Relaxed structures: Ti2N

A uniaxial stress strained Ti2N along [110]. Positive strain is tensile. The atoms and the rest of the lattice relaxed, so that the only stress is the imposed one.

Ti2N (P42/mnm), relaxed in r2SCAN-L (VASP):
{"group": "P4_2/mnm", "cell": {"a": 4.943, "c": 3.029}, "sites": [["N", "2a", 0, 0, 0], ["Ti", "4f", 0.2035, 0.7965, 0.5]]}

Ti2N (P42/mnm), -1.5% uniaxial strain along [110], relaxed in r2SCAN (our DFT code):
{"group": "Cmmm", "cell": {"a": 6.874, "b": 6.999, "c": 3.032}, "sites": [["N", "2a", 0, 0, 0], ["N", "2c", 0, 0.5, 0.5], ["Ti", "4g", 0.203, 0.5, 0], ["Ti", "4j", 0, 0.2036, 0.5]]}

Ti2N (P42/mnm), -1.5% uniaxial strain along [110], relaxed in PBEsol (our DFT code):
{"group": "Cmmm", "cell": {"a": 6.829, "b": 6.951, "c": 3.013}, "sites": [["N", "2a", 0, 0, 0], ["N", "2c", 0, 0.5, 0.5], ["Ti", "4g", 0.2029, 0.5, 0], ["Ti", "4j", 0, 0.2034, 0.5]]}

Ti2N (P42/mnm), -1.5% uniaxial strain along [110], relaxed in r2SCAN-L (VASP):
{"group": "Cmmm", "cell": {"a": 6.885, "b": 7.011, "c": 3.038}, "sites": [["N", "2a", 0, 0, 0], ["N", "2c", 0, 0.5, 0.5], ["Ti", "4g", 0.2034, 0.5, 0], ["Ti", "4j", 0, 0.204, 0.5]]}

Ti2N (P42/mnm), -1.5% uniaxial strain along [110], relaxed in HSE06 (our DFT code):
{"group": "Cmmm", "cell": {"a": 6.842, "b": 6.969, "c": 3.009}, "sites": [["N", "2a", 0, 0, 0], ["N", "2c", 0, 0.5, 0.5], ["Ti", "4g", 0.2023, 0.5, 0], ["Ti", "4j", 0, 0.203, 0.5]]}

Ti2N (P42/mnm), -0.75% uniaxial strain along [110], relaxed in r2SCAN (our DFT code):
{"group": "Cmmm", "cell": {"a": 6.927, "b": 6.989, "c": 3.027}, "sites": [["N", "2a", 0, 0, 0], ["N", "2c", 0, 0.5, 0.5], ["Ti", "4g", 0.203, 0.5, 0], ["Ti", "4j", 0, 0.2033, 0.5]]}

Ti2N (P42/mnm), -0.75% uniaxial strain along [110], relaxed in PBEsol (our DFT code):
{"group": "Cmmm", "cell": {"a": 6.881, "b": 6.942, "c": 3.008}, "sites": [["N", "2a", 0, 0, 0], ["N", "2c", 0, 0.5, 0.5], ["Ti", "4g", 0.2029, 0.5, 0], ["Ti", "4j", 0, 0.2032, 0.5]]}

Ti2N (P42/mnm), -0.75% uniaxial strain along [110], relaxed in r2SCAN-L (VASP):
{"group": "Cmmm", "cell": {"a": 6.938, "b": 7.0, "c": 3.033}, "sites": [["N", "2a", 0, 0, 0], ["N", "2c", 0, 0.5, 0.5], ["Ti", "4g", 0.2035, 0.5, 0], ["Ti", "4j", 0, 0.2038, 0.5]]}

Ti2N (P42/mnm), -0.75% uniaxial strain along [110], relaxed in HSE06 (our DFT code):
{"group": "Cmmm", "cell": {"a": 6.894, "b": 6.958, "c": 3.004}, "sites": [["N", "2a", 0, 0, 0], ["N", "2c", 0, 0.5, 0.5], ["Ti", "4g", 0.2023, 0.5, 0], ["Ti", "4j", 0, 0.2026, 0.5]]}

Ti2N (P42/mnm), +0.75% uniaxial strain along [110], relaxed in r2SCAN (our DFT code):
{"group": "Cmmm", "cell": {"a": 6.969, "b": 7.031, "c": 3.019}, "sites": [["N", "2a", 0, 0, 0], ["N", "2c", 0, 0.5, 0.5], ["Ti", "4h", 0.2028, 0, 0.5], ["Ti", "4i", 0, 0.297, 0]]}

Ti2N (P42/mnm), +0.75% uniaxial strain along [110], relaxed in PBEsol (our DFT code):
{"group": "Cmmm", "cell": {"a": 6.924, "b": 6.985, "c": 2.999}, "sites": [["N", "2a", 0, 0, 0], ["N", "2c", 0, 0.5, 0.5], ["Ti", "4h", 0.2027, 0, 0.5], ["Ti", "4i", 0, 0.297, 0]]}

Ti2N (P42/mnm), +0.75% uniaxial strain along [110], relaxed in r2SCAN-L (VASP):
{"group": "Cmmm", "cell": {"a": 6.98, "b": 7.042, "c": 3.024}, "sites": [["N", "2a", 0, 0, 0], ["N", "2c", 0, 0.5, 0.5], ["Ti", "4h", 0.2033, 0, 0.5], ["Ti", "4i", 0, 0.2965, 0]]}

Ti2N (P42/mnm), +0.75% uniaxial strain along [110], relaxed in HSE06 (our DFT code):
{"group": "Cmmm", "cell": {"a": 6.935, "b": 6.998, "c": 2.997}, "sites": [["N", "2a", 0, 0, 0], ["N", "2c", 0, 0.5, 0.5], ["Ti", "4h", 0.202, 0, 0.5], ["Ti", "4i", 0, 0.2977, 0]]}

Ti2N (P42/mnm), +1.5% uniaxial strain along [110], relaxed in r2SCAN (our DFT code):
{"group": "Cmmm", "cell": {"a": 6.96, "b": 7.084, "c": 3.015}, "sites": [["N", "2a", 0, 0, 0], ["N", "2c", 0, 0.5, 0.5], ["Ti", "4h", 0.2025, 0, 0.5], ["Ti", "4i", 0, 0.2971, 0]]}

Ti2N (P42/mnm), +1.5% uniaxial strain along [110], relaxed in PBEsol (our DFT code):
{"group": "Cmmm", "cell": {"a": 6.916, "b": 7.037, "c": 2.994}, "sites": [["N", "2a", 0, 0, 0], ["N", "2c", 0, 0.5, 0.5], ["Ti", "4h", 0.2025, 0, 0.5], ["Ti", "4i", 0, 0.2971, 0]]}

Ti2N (P42/mnm), +1.5% uniaxial strain along [110], relaxed in r2SCAN-L (VASP):
{"group": "Cmmm", "cell": {"a": 6.97, "b": 7.095, "c": 3.02}, "sites": [["N", "2a", 0, 0, 0], ["N", "2c", 0, 0.5, 0.5], ["Ti", "4h", 0.2031, 0, 0.5], ["Ti", "4i", 0, 0.2965, 0]]}

Ti2N (P42/mnm), +1.5% uniaxial strain along [110], relaxed in HSE06 (our DFT code):
{"group": "Cmmm", "cell": {"a": 6.924, "b": 7.05, "c": 2.994}, "sites": [["N", "2a", 0, 0, 0], ["N", "2c", 0, 0.5, 0.5], ["Ti", "4h", 0.2017, 0, 0.5], ["Ti", "4i", 0, 0.2978, 0]]}

Ti2N (P42/mnm), +1.5% uniaxial strain along [110], other dimensions held, relaxed in r2SCAN (our DFT code):
{"group": "Cmmm", "cell": {"a": 6.979, "b": 7.084, "c": 3.023}, "sites": [["N", "2a", 0, 0, 0], ["N", "2c", 0, 0.5, 0.5], ["Ti", "4h", 0.2024, 0, 0.5], ["Ti", "4i", 0, 0.2972, 0]]}

Ti2N (P42/mnm), +1.5% uniaxial strain along [110], other dimensions held, relaxed in PBEsol (our DFT code):
{"group": "Cmmm", "cell": {"a": 6.933, "b": 7.037, "c": 3.003}, "sites": [["N", "2a", 0, 0, 0], ["N", "2c", 0, 0.5, 0.5], ["Ti", "4h", 0.2024, 0, 0.5], ["Ti", "4i", 0, 0.2972, 0]]}

Ti2N (P42/mnm), +1.5% uniaxial strain along [110], other dimensions held, relaxed in r2SCAN-L (VASP):
{"group": "Cmmm", "cell": {"a": 6.99, "b": 7.095, "c": 3.029}, "sites": [["N", "2a", 0, 0, 0], ["N", "2c", 0, 0.5, 0.5], ["Ti", "4h", 0.203, 0, 0.5], ["Ti", "4i", 0, 0.2966, 0]]}

Ti2N (P42/mnm), +1.5% uniaxial strain along [110], other dimensions held, relaxed in HSE06 (our DFT code):
{"group": "Cmmm", "cell": {"a": 6.946, "b": 7.05, "c": 3.001}, "sites": [["N", "2a", 0, 0, 0], ["N", "2c", 0, 0.5, 0.5], ["Ti", "4h", 0.2016, 0, 0.5], ["Ti", "4i", 0, 0.298, 0]]}
